Computed properties of KAg2SbTe4 (I-42m)

The starting structure is that of KAg2SbS4 (I-42m), with S replaced by Te.

How was it computed?
We optimised the atoms and lattice with plane-wave PBEsol in GPAW, keeping the symmetry. We then ran the hybrid HSE06@PBE (GPAW) on the result. For comparison we relaxed it with the machine-learned potential SevenNet-l3i5.

Computing times, on virtual CPUs of a shared server
Method | k-points | One run
PBEsol (GPAW) | 5×5×5 | 2.6 min on 2 CPUs
HSE06@PBE (GPAW) | 3×3×3 | 2.1 min on 4 CPUs
SevenNet-l3i5 | n/a | under 1 s on 1 CPU
One run is the wall time to compute the 8-atom cell from scratch, at fixed geometry with those k-points, plus any analysis of its bands, orbitals and charges, which differs between methods.

The HSE06@PBE k-mesh misses a band edge, which was reached by a step of 0.46 eV along the PBEsol bands. Spin-orbit coupling is left out of the properties listed below, though the crystal holds Te.

Where are the atoms?
data_KAg2SbTe4
_symmetry_space_group_name_H-M 'I-42m'
_symmetry_Int_Tables_number 121
_cell_length_a 7.294
_cell_length_b 7.294
_cell_length_c 10.498
_cell_angle_alpha 90
_cell_angle_beta 90
_cell_angle_gamma 90
loop_
_atom_site_label
_atom_site_fract_x
_atom_site_fract_y
_atom_site_fract_z
K1 0 0 0
Ag1 0 0.5 0.25
Sb1 0 0 0.5
Te1 0.2872 0.2872 0.157

K has 4 Te at 3.39 Å; Ag has 4 Te at 2.78 Å; Sb has 4 Te at 2.75 Å.

What is known of its stability?
At 0 K, PBEsol finds it unstable, with imaginary vibration at the zone centre (down to 31i cm⁻¹).

What does the calculation predict?
Method | Band gap (eV) | Formation energy (eV/atom) | Volume per atom (Å³) | Highest TO phonon at Γ (cm⁻¹)
PBEsol | 0.22 | −0.148 | 34.91 | 186
HSE06@PBE | 0.85 | n/a | n/a | n/a
SevenNet-l3i5 | n/a | −0.270 | 36.81 | 174